Relaxed structures: Hf3P2

Films of Hf3P2 with (010) faces were cut to different thicknesses. Each has the bulk's composition, and bare surfaces. The in-plane lattice was held at the bulk's, and all atoms relaxed.

Hf3P2 (Pnma), relaxed in PBEsol:
{"group": "Pnma", "cell": {"a": 10.085, "b": 3.554, "c": 9.759}, "sites": [["Hf", "4c", 0.0458, 0.75, 0.126], ["Hf", "4c", 0.1236, 0.25, 0.565], ["Hf", "4c", 0.2159, 0.75, 0.797], ["P", "4c", 0.0273, 0.25, 0.3205], ["P", "4c", 0.1937, 0.25, 0.0001]]}

The (010) surface of Hf3P2 (Pnma), 3.6 Å film, relaxed in PBEsol:
20
Lattice="9.759 0 0 0 10.0847 0 0 0 14.7767" pbc="T T F"
Hf 0.552 4.248 6.213
Hf 4.327 9.29 6.213
P 6.678 0.16 6.402
P 7.96 5.202 6.402
Hf 3.546 4.767 6.521
Hf 1.333 9.809 6.521
P 0.053 1.906 6.884
P 4.826 6.948 6.884
Hf 7.353 2.7 6.975
Hf 7.285 7.743 6.975
Hf 2.474 2.342 7.801
Hf 2.406 7.384 7.801
P 4.933 3.136 7.893
P 9.706 8.179 7.893
Hf 8.426 0.276 8.256
Hf 6.213 5.318 8.256
P 1.799 4.883 8.375
P 3.081 9.925 8.375
Hf 5.432 0.794 8.563
Hf 9.207 5.837 8.563

The (010) surface of Hf3P2 (Pnma), 5.3 Å film, relaxed in PBEsol:
30
Lattice="9.759 0 0 0 10.0847 0 0 0 16.5535" pbc="T T F"
P 8.081 4.865 6.332
P 6.558 9.907 6.332
P 4.896 3.171 6.505
P 9.743 8.213 6.505
Hf 1.028 0.451 6.63
Hf 7.575 2.214 6.61
Hf 0.578 3.716 6.649
Hf 3.851 5.494 6.63
Hf 7.063 7.257 6.61
Hf 4.302 8.758 6.649
P 3.006 0.173 8.277
Hf 5.416 1.199 8.277
P 9.514 1.924 8.277
Hf 2.943 2.808 8.277
Hf 6.239 4.564 8.277
P 1.874 5.215 8.277
Hf 9.223 6.241 8.277
P 5.125 6.966 8.277
Hf 1.936 7.851 8.277
Hf 8.4 9.606 8.277
Hf 1.028 0.451 9.923
Hf 7.575 2.214 9.943
Hf 0.578 3.716 9.905
Hf 3.851 5.494 9.923
Hf 7.063 7.257 9.943
Hf 4.302 8.758 9.905
P 4.896 3.171 10.049
P 9.743 8.213 10.049
P 8.081 4.865 10.222
P 6.558 9.907 10.222

The (010) surface of Hf3P2 (Pnma), 7.1 Å film, relaxed in PBEsol:
40
Lattice="9.759 0 0 0 10.0847 0 0 0 18.3302" pbc="T T F"
P 4.97 3.112 6.54
Hf 0.496 3.653 6.487
P 7.985 4.783 6.478
P 9.668 8.154 6.54
Hf 4.383 8.696 6.487
P 6.653 9.826 6.478
Hf 0.956 0.433 6.578
Hf 3.924 5.475 6.578
Hf 7.635 2.169 6.692
Hf 7.004 7.211 6.692
P 3.1 0.188 8.042
P 1.78 5.231 8.042
Hf 2.893 2.808 8.154
Hf 1.986 7.851 8.154
Hf 5.498 1.192 8.304
P 9.674 1.975 8.298
Hf 9.141 6.234 8.304
P 4.965 7.018 8.298
Hf 6.162 4.576 8.374
Hf 8.477 9.618 8.374
Hf 1.282 0.467 9.956
P 4.794 3.067 10.032
Hf 0.618 3.85 10.027
Hf 3.597 5.509 9.956
P 0.085 8.109 10.032
Hf 4.261 8.893 10.027
Hf 7.773 2.234 10.176
Hf 6.866 7.276 10.176
P 7.979 4.854 10.288
P 6.659 9.896 10.288
Hf 2.755 2.874 11.638
Hf 2.125 7.916 11.638
Hf 5.376 1.389 11.844
P 0.091 1.931 11.79
Hf 5.835 4.61 11.753
Hf 9.263 6.431 11.844
P 4.789 6.973 11.79
Hf 8.803 9.652 11.753
P 3.106 0.259 11.853
P 1.774 5.301 11.853
